Monoclinic Al3Ga5As7Sb from first principles

This crystal was derived from In3Ga5P7Sb (Pm; itself made from GaP by substitution) by replacing P by As, then replacing In by Al.

VASP relaxed the cell in r2SCAN, with PBE PAW potentials (Al, Ga_d, As, Sb), a 450 eV cutoff, Gaussian smearing of 0.02 eV. That geometry also served for the hybrid HSE06 (VASP). A copy was also relaxed with PBEsol (GPAW).

Computing times, on virtual CPUs of a shared Intel Xeon server
Method | k-points | One run
r2SCAN (VASP) | 4×6×2 | not given
r2SCAN (GPAW) | 4×6×2 | 5.1 min on 6 CPUs
PBEsol (GPAW) | 4×6×2 | 5 min on 2 CPUs
SCAN+rVV10 (VASP) | 4×6×2 | not given
HSE06 (VASP) | 2×4×1 | not given
M06-SX (VASP) | 2×4×1 | not given
One run is the wall time to compute the 16-atom cell from scratch, at fixed geometry with those k-points, plus any analysis of its bands, orbitals and charges, which differs between methods.

Spin-orbit coupling is left out of the properties listed below, though the crystal holds Sb.

Property | Method and value
Band gap (eV) | r2SCAN gives 0.71, HSE06 gives 1.12, PBEsol gives 0.28
Formation energy (eV/atom) | r2SCAN gives −0.454, PBEsol gives −0.299
Volume per atom (Å³) | r2SCAN gives 23.60, PBEsol gives 23.74
Harmonic-mean electron mass (m_e) | r2SCAN gives 0.070

In r2SCAN the gap is direct; the valence edge is mainly Sb p and As p; the conduction edge is mainly Ga s and As s.

At 0 K, the machine-learned potential MACE-MPA-0+D3(BJ) finds no imaginary vibration in a supercell of 32 atoms.

The crystal is monoclinic (Pm). Its primitive cell in extended XYZ format, in Å:
16
Lattice="7.0235 0 -0.0032 0 4.0589 0 -2.3473 0 13.2474" pbc="T T T"
As 0.002 0 2.491
As 4.694 0 5.754
As -0.029 0 12.454
As 3.511 2.029 2.477
As 1.152 2.029 5.734
As -1.166 2.029 9.107
As 3.524 2.029 12.487
Ga -0.001 0 0.055
Ga 4.692 0 3.285
Ga 3.508 2.029 0.004
Ga 1.161 2.029 3.281
Ga 5.845 2.029 6.605
Al 2.339 0 6.472
Al -0.108 0 9.992
Al 3.617 2.029 10.038
Sb 2.331 0 9.095